Relaxed structures: Ta2W2Se7Te

In Ta2W2Se7Te, every Ta atom was replaced by V, Nb or Mo. Each began in the structure of Ta2W2Se7Te, and the atoms and the lattice relaxed within its symmetry.

V2W2Se7Te (P3m1), spin-polarized, relaxed in PBE+D3(BJ) (VASP):
{"group": "P3m1", "cell": {"a": 3.315, "c": 25.298}, "sites": [["Se", "1a", 0, 0, 0.0633], ["Se", "1a", 0, 0, 0.1888], ["Se", "1a", 0, 0, 0.695], ["Se", "1c", "2/3", "1/3", 0.3065], ["Se", "1c", "2/3", "1/3", 0.4319], ["Se", "1c", "2/3", "1/3", 0.8126], ["Se", "1c", "2/3", "1/3", 0.9447], ["Te", "1a", 0, 0, 0.5537], ["V", "1a", 0, 0, 0.369], ["V", "1c", "2/3", "1/3", 0.1261], ["W", "1a", 0, 0, 0.8786], ["W", "1c", "2/3", "1/3", 0.6297]]}

Nb2W2Se7Te (P3m1), relaxed in PBE+D3(BJ) (VASP):
{"group": "P3m1", "cell": {"a": 3.377, "c": 25.533}, "sites": [["Nb", "1a", 0, 0, 0.3722], ["Nb", "1c", "2/3", "1/3", 0.1238], ["Se", "1a", 0, 0, 0.0571], ["Se", "1a", 0, 0, 0.1903], ["Se", "1a", 0, 0, 0.6952], ["Se", "1c", "2/3", "1/3", 0.3058], ["Se", "1c", "2/3", "1/3", 0.4388], ["Se", "1c", "2/3", "1/3", 0.8115], ["Se", "1c", "2/3", "1/3", 0.9407], ["Te", "1a", 0, 0, 0.5572], ["W", "1a", 0, 0, 0.876], ["W", "1c", "2/3", "1/3", 0.6315]]}

Mo2W2Se7Te (P3m1), relaxed in PBE+D3(BJ) (VASP):
{"group": "P3m1", "cell": {"a": 3.307, "c": 25.755}, "sites": [["Mo", "1a", 0, 0, 0.3708], ["Mo", "1c", "2/3", "1/3", 0.1244], ["Se", "1a", 0, 0, 0.0597], ["Se", "1a", 0, 0, 0.1891], ["Se", "1a", 0, 0, 0.6953], ["Se", "1c", "2/3", "1/3", 0.3061], ["Se", "1c", "2/3", "1/3", 0.4354], ["Se", "1c", "2/3", "1/3", 0.8123], ["Se", "1c", "2/3", "1/3", 0.9425], ["Te", "1a", 0, 0, 0.5561], ["W", "1a", 0, 0, 0.8775], ["W", "1c", "2/3", "1/3", 0.6307]]}

V2W2Se7Te (P3m1), held on the lattice of Ta2W2Se7Te, spin-polarized, relaxed in PBE+D3(BJ) (VASP):
{"group": "P3m1", "cell": {"a": 3.38, "c": 25.618}, "sites": [["Se", "1a", 0, 0, 0.0647], ["Se", "1a", 0, 0, 0.1877], ["Se", "1a", 0, 0, 0.6933], ["Se", "1c", "2/3", "1/3", 0.308], ["Se", "1c", "2/3", "1/3", 0.4309], ["Se", "1c", "2/3", "1/3", 0.8137], ["Se", "1c", "2/3", "1/3", 0.9427], ["Te", "1a", 0, 0, 0.5555], ["V", "1a", 0, 0, 0.3692], ["V", "1c", "2/3", "1/3", 0.1264], ["W", "1a", 0, 0, 0.8782], ["W", "1c", "2/3", "1/3", 0.6296]]}
